Relaxed structures: MnIrO4

Biaxial strain was applied to MnIrO4 in the (100) plane. Positive strain is tensile. Indices refer to the conventional cell of the ordered crystal (P2/m). On the hexagonal axes of the simpler crystal in which Mn and Ir aren't told apart, (100) is of the type {0001}. The atoms and the rest of the lattice relaxed, so that the only stress is the imposed one.

MnIrO4 (P2/m), spin-polarized, relaxed in r2SCAN+rVV10 (doubtful):
{"group": "P2/m", "cell": {"a": 4.634, "b": 2.996, "c": 5.146, "beta": 111.5}, "sites": [["Ir", "1a", 0, 0, 0], ["Mn", "1f", 0, 0.5, 0.5], ["O", "2m", 0.2174, 0, 0.7271], ["O", "2n", 0.2186, 0.5, 0.25]]}

MnIrO4 (P2/m), -2% biaxial strain in the (100) plane, spin-polarized, relaxed in r2SCAN+rVV10 (doubtful):
{"group": "P2/m", "cell": {"a": 4.727, "b": 2.936, "c": 5.044, "beta": 110.76}, "sites": [["Ir", "1a", 0, 0, 0], ["Mn", "1f", 0, 0.5, 0.5], ["O", "2m", 0.2187, 0, 0.7254], ["O", "2n", 0.2247, 0.5, 0.255]]}

MnIrO4 (P2/m), -2% biaxial strain in the (100) plane, spin-polarized, relaxed in rVV10:
{"group": "P2/m", "cell": {"a": 4.732, "b": 2.993, "c": 5.125, "beta": 110.83}, "sites": [["Ir", "1a", 0, 0, 0], ["Mn", "1f", 0, 0.5, 0.5], ["O", "2m", 0.2199, 0, 0.7255], ["O", "2n", 0.2255, 0.5, 0.2542]]}

MnIrO4 (P2/m), -1% biaxial strain in the (100) plane, spin-polarized, relaxed in r2SCAN+rVV10 (doubtful):
{"group": "P2/m", "cell": {"a": 4.679, "b": 2.966, "c": 5.095, "beta": 111.1}, "sites": [["Ir", "1a", 0, 0, 0], ["Mn", "1f", 0, 0.5, 0.5], ["O", "2m", 0.2181, 0, 0.7264], ["O", "2n", 0.2209, 0.5, 0.2516]]}

MnIrO4 (P2/m), -1% biaxial strain in the (100) plane, spin-polarized, relaxed in rVV10:
{"group": "P2/m", "cell": {"a": 4.691, "b": 3.024, "c": 5.178, "beta": 111.23}, "sites": [["Ir", "1a", 0, 0, 0], ["Mn", "1f", 0, 0.5, 0.5], ["O", "2m", 0.2192, 0, 0.726], ["O", "2n", 0.2224, 0.5, 0.2523]]}

MnIrO4 (P2/m), +1% biaxial strain in the (100) plane, spin-polarized, relaxed in r2SCAN+rVV10 (doubtful):
{"group": "P2/m", "cell": {"a": 4.588, "b": 3.026, "c": 5.198, "beta": 111.89}, "sites": [["Ir", "1a", 0, 0, 0], ["Mn", "1f", 0, 0.5, 0.5], ["O", "2m", 0.2168, 0, 0.7277], ["O", "2n", 0.2164, 0.5, 0.2481]]}

MnIrO4 (P2/m), +1% biaxial strain in the (100) plane, spin-polarized, relaxed in rVV10:
{"group": "P2/m", "cell": {"a": 4.604, "b": 3.085, "c": 5.282, "beta": 112.03}, "sites": [["Ir", "1a", 0, 0, 0], ["Mn", "1f", 0, 0.5, 0.5], ["O", "2m", 0.2173, 0, 0.7267], ["O", "2n", 0.217, 0.5, 0.2489]]}

MnIrO4 (P2/m), +2% biaxial strain in the (100) plane, spin-polarized, relaxed in r2SCAN+rVV10 (doubtful):
{"group": "P2/m", "cell": {"a": 4.542, "b": 3.056, "c": 5.249, "beta": 112.32}, "sites": [["Ir", "1a", 0, 0, 0], ["Mn", "1f", 0, 0.5, 0.5], ["O", "2m", 0.216, 0, 0.7285], ["O", "2n", 0.2145, 0.5, 0.2465]]}

MnIrO4 (P2/m), +2% biaxial strain in the (100) plane, spin-polarized, relaxed in rVV10:
{"group": "P2/m", "cell": {"a": 4.551, "b": 3.116, "c": 5.334, "beta": 112.35}, "sites": [["Ir", "1a", 0, 0, 0], ["Mn", "1f", 0, 0.5, 0.5], ["O", "2m", 0.2167, 0, 0.7268], ["O", "2n", 0.2149, 0.5, 0.2469]]}

MnIrO4 (P2/m), +2% biaxial strain in the (100) plane, other dimensions held, spin-polarized, relaxed in r2SCAN+rVV10 (doubtful):
{"group": "P2/m", "cell": {"a": 4.645, "b": 3.056, "c": 5.25, "beta": 111.86}, "sites": [["Ir", "1a", 0, 0, 0], ["Mn", "1f", 0, 0.5, 0.5], ["O", "2m", 0.2111, 0, 0.7271], ["O", "2n", 0.2099, 0.5, 0.245]]}

MnIrO4 (P2/m), +2% biaxial strain in the (100) plane, other dimensions held, spin-polarized, relaxed in rVV10:
{"group": "P2/m", "cell": {"a": 4.659, "b": 3.116, "c": 5.335, "beta": 111.95}, "sites": [["Ir", "1a", 0, 0, 0], ["Mn", "1f", 0, 0.5, 0.5], ["O", "2m", 0.2119, 0, 0.7257], ["O", "2n", 0.2101, 0.5, 0.2457]]}
